Relaxed structures: TiMn2O6

In TiMn2O6, every Ti atom was replaced by Zr, Mo or Hf. Each began in the structure of TiMn2O6, and the atoms and the lattice relaxed within its symmetry.

TiMn2O6 (P-31m), spin-polarized, not the ground state, relaxed in r2SCAN+rVV10:
{"group": "P-31m", "cell": {"a": 4.774, "c": 4.285}, "sites": [["Mn", "2c", "1/3", "2/3", 0], ["O", "6k", 0, 0.3404, 0.2387], ["Ti", "1b", 0, 0, 0.5]]}

TiMn2O6 (P-31m), spin-polarized, not the ground state, relaxed in HSE06:
{"group": "P-31m", "cell": {"a": 4.764, "c": 4.288}, "sites": [["Mn", "2c", "1/3", "2/3", 0], ["O", "6k", 0, 0.34, 0.2373], ["Ti", "1b", 0, 0, 0.5]]}

ZrMn2O6 (P-31m), spin-polarized, not the ground state, relaxed in PBEsol:
{"group": "P-31m", "cell": {"a": 4.838, "c": 4.548}, "sites": [["Mn", "2c", "1/3", "2/3", 0], ["O", "6k", 0, 0.3513, 0.2267], ["Zr", "1b", 0, 0, 0.5]]}

ZrMn2O6 (P-31m), spin-polarized, not the ground state, relaxed in r2SCAN+rVV10:
{"group": "P-31m", "cell": {"a": 4.844, "c": 4.552}, "sites": [["Mn", "2c", "1/3", "2/3", 0], ["O", "6k", 0, 0.3521, 0.2271], ["Zr", "1b", 0, 0, 0.5]]}

MoMn2O6 (P-31m), spin-polarized, unstable to distortion according to a learned potential, relaxed in PBEsol (doubtful):
{"group": "P-31m", "cell": {"a": 4.771, "c": 4.312}, "sites": [["Mn", "2c", "1/3", "2/3", 0], ["Mo", "1b", 0, 0, 0.5], ["O", "6k", 0, 0.3363, 0.2399]]}

MoMn2O6 (P-31m), spin-polarized, unstable to distortion according to a learned potential, relaxed in r2SCAN+rVV10:
{"group": "P-31m", "cell": {"a": 4.83, "c": 4.358}, "sites": [["Mn", "2c", "1/3", "2/3", 0], ["Mo", "1b", 0, 0, 0.5], ["O", "6k", 0, 0.3367, 0.2388]]}

MoMn2O6 (P-31m), spin-polarized, unstable to distortion according to a learned potential, relaxed in HSE06:
{"group": "P-31m", "cell": {"a": 4.804, "c": 4.387}, "sites": [["Mn", "2c", "1/3", "2/3", 0], ["Mo", "1b", 0, 0, 0.5], ["O", "6k", 0, 0.3399, 0.2335]]}

HfMn2O6 (P-31m), spin-polarized, not the ground state, relaxed in PBEsol:
{"group": "P-31m", "cell": {"a": 4.833, "c": 4.515}, "sites": [["Hf", "1b", 0, 0, 0.5], ["Mn", "2c", "1/3", "2/3", 0], ["O", "6k", 0, 0.3504, 0.2283]]}

HfMn2O6 (P-31m), spin-polarized, not the ground state, relaxed in r2SCAN+rVV10:
{"group": "P-31m", "cell": {"a": 4.837, "c": 4.514}, "sites": [["Hf", "1b", 0, 0, 0.5], ["Mn", "2c", "1/3", "2/3", 0], ["O", "6k", 0, 0.3508, 0.2288]]}

HfMn2O6 (P-31m), spin-polarized, not the ground state, relaxed in HSE06:
{"group": "P-31m", "cell": {"a": 4.833, "c": 4.531}, "sites": [["Hf", "1b", 0, 0, 0.5], ["Mn", "2c", "1/3", "2/3", 0], ["O", "6k", 0, 0.3513, 0.2266]]}

ZrMn2O6 (P-31m), held on the lattice of TiMn2O6, spin-polarized, relaxed in r2SCAN:
{"group": "P-31m", "cell": {"a": 4.782, "c": 4.3}, "sites": [["Mn", "2c", "1/3", "2/3", 0], ["O", "6k", 0, 0.3555, 0.2339], ["Zr", "1b", 0, 0, 0.5]]}

ZrMn2O6 (P-31m), held on the lattice of TiMn2O6, spin-polarized, relaxed in PBEsol:
{"group": "P-31m", "cell": {"a": 4.768, "c": 4.284}, "sites": [["Mn", "2c", "1/3", "2/3", 0], ["O", "6k", 0, 0.3555, 0.2345], ["Zr", "1b", 0, 0, 0.5]]}

ZrMn2O6 (P-31m), held on the lattice of TiMn2O6, spin-polarized, relaxed in r2SCAN+rVV10:
{"group": "P-31m", "cell": {"a": 4.774, "c": 4.285}, "sites": [["Mn", "2c", "1/3", "2/3", 0], ["O", "6k", 0, 0.3559, 0.2346], ["Zr", "1b", 0, 0, 0.5]]}

ZrMn2O6 (P-31m), held on the lattice of TiMn2O6, spin-polarized, relaxed in HSE06:
{"group": "P-31m", "cell": {"a": 4.764, "c": 4.288}, "sites": [["Mn", "2c", "1/3", "2/3", 0], ["O", "6k", 0, 0.3553, 0.2329], ["Zr", "1b", 0, 0, 0.5]]}
